Relaxed structures: YLuTa2O8

In YLuTa2O8, every Y atom was replaced by Sc or La. Each began in the structure of YLuTa2O8, and the atoms and the lattice relaxed within its symmetry.

YLuTa2O8 (C2), relaxed in r2SCAN+D3(BJ):
{"group": "C2", "cell": {"a": 6.937, "b": 10.852, "c": 5.032, "beta": 130.87}, "sites": [["Lu", "2b", 0, 0.1315, 0.5], ["O", "4c", 0.1567, 0.288, 0.9075], ["O", "4c", 0.163, 0.7104, 0.4154], ["O", "4c", 0.244, 0.532, 0.9666], ["O", "4c", 0.2446, 0.4694, 0.4635], ["Ta", "2a", 0, 0.3973, 0], ["Ta", "2b", 0, 0.6028, 0.5], ["Y", "2a", 0, 0.8688, 0]]}

LuScTa2O8 (C2), relaxed in r2SCAN:
{"group": "C2", "cell": {"a": 6.831, "b": 10.71, "c": 4.979, "beta": 131.24}, "sites": [["Lu", "2b", 0, 0.1314, 0.5], ["O", "4c", 0.1612, 0.7141, 0.4081], ["O", "4c", 0.1724, 0.2899, 0.9186], ["O", "4c", 0.2464, 0.5308, 0.9723], ["O", "4c", 0.2487, 0.4665, 0.4798], ["Sc", "2a", 0, 0.866, 0], ["Ta", "2a", 0, 0.3964, 0], ["Ta", "2b", 0, 0.6035, 0.5]]}

LaLuTa2O8 (C2), relaxed in r2SCAN:
{"group": "C2", "cell": {"a": 7.078, "b": 11.139, "c": 5.095, "beta": 130.04}, "sites": [["La", "2a", 0, 0.8675, 0], ["Lu", "2b", 0, 0.1327, 0.5], ["O", "4c", 0.1386, 0.2896, 0.8911], ["O", "4c", 0.1683, 0.704, 0.4299], ["O", "4c", 0.2352, 0.535, 0.962], ["O", "4c", 0.2405, 0.4711, 0.4505], ["Ta", "2a", 0, 0.4006, 0], ["Ta", "2b", 0, 0.5998, 0.5]]}

LaLuTa2O8 (C2), relaxed in r2SCAN+D3(BJ):
{"group": "C2", "cell": {"a": 7.058, "b": 11.09, "c": 5.083, "beta": 130.03}, "sites": [["La", "2a", 0, 0.8674, 0], ["Lu", "2b", 0, 0.1326, 0.5], ["O", "4c", 0.139, 0.289, 0.8915], ["O", "4c", 0.169, 0.7047, 0.431], ["O", "4c", 0.2351, 0.5348, 0.963], ["O", "4c", 0.2404, 0.4714, 0.4513], ["Ta", "2a", 0, 0.4006, 0], ["Ta", "2b", 0, 0.5998, 0.5]]}

LuScTa2O8 (C2), held on the lattice of YLuTa2O8, relaxed in r2SCAN:
{"group": "C2", "cell": {"a": 6.954, "b": 10.897, "c": 5.043, "beta": 130.84}, "sites": [["Lu", "2b", 0, 0.1316, 0.5], ["O", "4c", 0.1583, 0.7104, 0.4047], ["O", "4c", 0.1693, 0.2936, 0.9159], ["O", "4c", 0.2428, 0.5333, 0.97], ["O", "4c", 0.247, 0.4651, 0.4776], ["Sc", "2a", 0, 0.863, 0], ["Ta", "2a", 0, 0.3985, 0], ["Ta", "2b", 0, 0.6021, 0.5]]}

LuScTa2O8 (C2), held on the lattice of YLuTa2O8, relaxed in PBEsol:
{"group": "C2", "cell": {"a": 6.908, "b": 10.84, "c": 5.025, "beta": 130.69}, "sites": [["Lu", "2b", 0, 0.1323, 0.5], ["O", "4c", 0.1568, 0.7115, 0.4023], ["O", "4c", 0.1687, 0.2927, 0.9145], ["O", "4c", 0.243, 0.5324, 0.9732], ["O", "4c", 0.2467, 0.466, 0.4805], ["Sc", "2a", 0, 0.8617, 0], ["Ta", "2a", 0, 0.3997, 0], ["Ta", "2b", 0, 0.6008, 0.5]]}
